Relaxed structures: Fe3NiB4

Biaxial strain was applied to Fe3NiB4 in the (100) plane. Positive strain is tensile. Indices refer to the conventional cell of the ordered crystal (Pmn21). The atoms and the rest of the lattice relaxed, so that the only stress is the imposed one.

Fe3NiB4 (Pmn21), +0.75% biaxial strain in the (100) plane, spin-polarized, relaxed in PBEsol (VASP):
{"group": "Pmn2_1", "cell": {"a": 2.923, "b": 10.691, "c": 3.978}, "sites": [["B", "2a", 0, 0.1093, 0.6261], ["B", "2a", 0, 0.3592, 0.8768], ["B", "2a", 0, 0.6058, 0.6149], ["B", "2a", 0, 0.8571, 0.8805], ["Fe", "2a", 0, 0.0353, 0.1301], ["Fe", "2a", 0, 0.5348, 0.1168], ["Fe", "2a", 0, 0.7876, 0.3772], ["Ni", "2a", 0, 0.288, 0.3776]]}

Fe3NiB4 (Pmn21), +1.5% biaxial strain in the (100) plane, spin-polarized, relaxed in PBEsol (VASP):
{"group": "Pmn2_1", "cell": {"a": 2.902, "b": 10.771, "c": 4.008}, "sites": [["B", "2a", 0, 0.1093, 0.6265], ["B", "2a", 0, 0.3591, 0.8762], ["B", "2a", 0, 0.6058, 0.6144], ["B", "2a", 0, 0.8571, 0.881], ["Fe", "2a", 0, 0.0354, 0.1308], ["Fe", "2a", 0, 0.5345, 0.1163], ["Fe", "2a", 0, 0.7876, 0.3773], ["Ni", "2a", 0, 0.2881, 0.3775]]}

Fe3NiB4 (Pmn21), +2.25% biaxial strain in the (100) plane, spin-polarized, relaxed in PBEsol (VASP):
{"group": "Pmn2_1", "cell": {"a": 2.881, "b": 10.851, "c": 4.038}, "sites": [["B", "2a", 0, 0.1094, 0.6271], ["B", "2a", 0, 0.359, 0.8754], ["B", "2a", 0, 0.6059, 0.6139], ["B", "2a", 0, 0.8572, 0.8814], ["Fe", "2a", 0, 0.0356, 0.1316], ["Fe", "2a", 0, 0.5342, 0.1157], ["Fe", "2a", 0, 0.7877, 0.3774], ["Ni", "2a", 0, 0.2881, 0.3774]]}

Fe3NiB4 (Pmn21), +2.25% biaxial strain in the (100) plane, other dimensions held, spin-polarized, relaxed in PBEsol (VASP):
{"group": "Pmn2_1", "cell": {"a": 2.945, "b": 10.851, "c": 4.038}, "sites": [["B", "2a", 0, 0.1098, 0.6257], ["B", "2a", 0, 0.3595, 0.8774], ["B", "2a", 0, 0.6058, 0.6126], ["B", "2a", 0, 0.8573, 0.8824], ["Fe", "2a", 0, 0.0353, 0.1313], ["Fe", "2a", 0, 0.5342, 0.1163], ["Fe", "2a", 0, 0.7876, 0.377], ["Ni", "2a", 0, 0.2881, 0.3773]]}
